Crystal record: ZrTaTiSi6 (P2)

ZrTaTiSi6 was built from ZrTaMoSi6 (P2; itself made from TaSi2 by substitution) by replacing Mo by Ti.

How was it computed?
Our DFT code relaxed the cell in r2SCAN, with our DFT code's soft PAW datasets, plane waves to 500 eV, Gaussian smearing of 0.1 eV. A copy was also relaxed with PBEsol (our DFT code).

Computing times, on virtual CPUs of a shared AMD EPYC server
Method | k-points | One run
r2SCAN (our DFT code) | 7×5×7 | 53 s on 1 CPU
PBEsol (our DFT code) | 7×5×7 | 45 s on 1 CPU
SCAN (VASP) | 7×5×7 | not given
SCAN+rVV10 (VASP) | 7×5×7 | not given
HSE06 (our DFT code) | 7×5×7 | 3.2 min on 4 CPUs
HISS+SOC (our DFT code) | 7×5×7 | 11 min on 12 CPUs
One run is the wall time to compute the 9-atom cell from scratch, at fixed geometry with those k-points, plus any analysis of its bands, orbitals and charges, which differs between methods.

The resistivity is only the part that phonons cause in a perfect, ordered crystal, by the Boltzmann equation with harmonic phonons and no thermal expansion. In tests, half of 74 compounds measured 1.1 to 2 times r2SCAN's value, or 1.2 to 2.1 times PBEsol's, in part from their defects. A quarter measured more, carbides often several times as much, and a few about a third less than was computed. Spin-orbit coupling is left out, and can matter with Ta: in tests with Ta, W, Re, Ir and Pt, leaving it out put the resistivity 4 to 36% low. The mean over directions is the inverse of the mean conductivity, and is near a polycrystal's value.

Where are the atoms?
{"space_group": "P2 (No. 3)", "abc_angstrom": [4.81, 6.673, 4.825], "angles": [90, 119.51, 90], "sites": [["Si", "2e", 0.1539, 0.504, 0.3137], ["Si", "2e", 0.325, 0.8269, 0.1572], ["Si", "2e", 0.8395, 0.1691, 0.1561], ["Zr", "1d", 0.5, 0.1655, 0.5], ["Ti", "1c", 0.5, 0.5002, 0], ["Ta", "1b", 0, 0.8342, 0.5]]}

What does the calculation predict?
Method | Formation energy (eV/atom) | Volume per atom (Å³) | Resistivity from phonons at 300 K (mean over directions), in μΩ cm | Bulk modulus (GPa)
r2SCAN | −0.484 | 14.97 | 14.2 | n/a
PBEsol | −0.623 | 14.77 | 13.8 | 163

It has no band gap in r2SCAN, and the states at the Fermi level are mainly Si p, Ti d and Ta d. It has none in HSE06 or HISS+SOC either. BLYP in the program VASP disagrees on the formation energy, giving −0.195 eV/atom.

What is known of its stability?
At 0 K, r2SCAN finds no imaginary vibration in a supercell of 162 atoms.